Relaxed structures: AgTe

The crystal structure of AgTe was changed from Pnma to wurtzite, rocksalt or zinc blende. The composition was held, and the atoms and the lattice relaxed within each structure's symmetry.

AgTe (P63mc), unstable to distortion according to a learned potential, relaxed in PBE (VASP):
{"group": "P6_3mc", "cell": {"a": 4.295, "c": 7.85}, "sites": [["Ag", "2b", "1/3", "2/3", 0.0141], ["Te", "2b", "1/3", "2/3", 0.3619]]}

AgTe (Fm-3m), unstable to distortion according to a learned potential, relaxed in PBE (VASP):
{"group": "Fm-3m", "cell": {"a": 5.852}, "sites": [["Ag", "4a", 0, 0, 0], ["Te", "4b", 0, 0, 0.5]]}
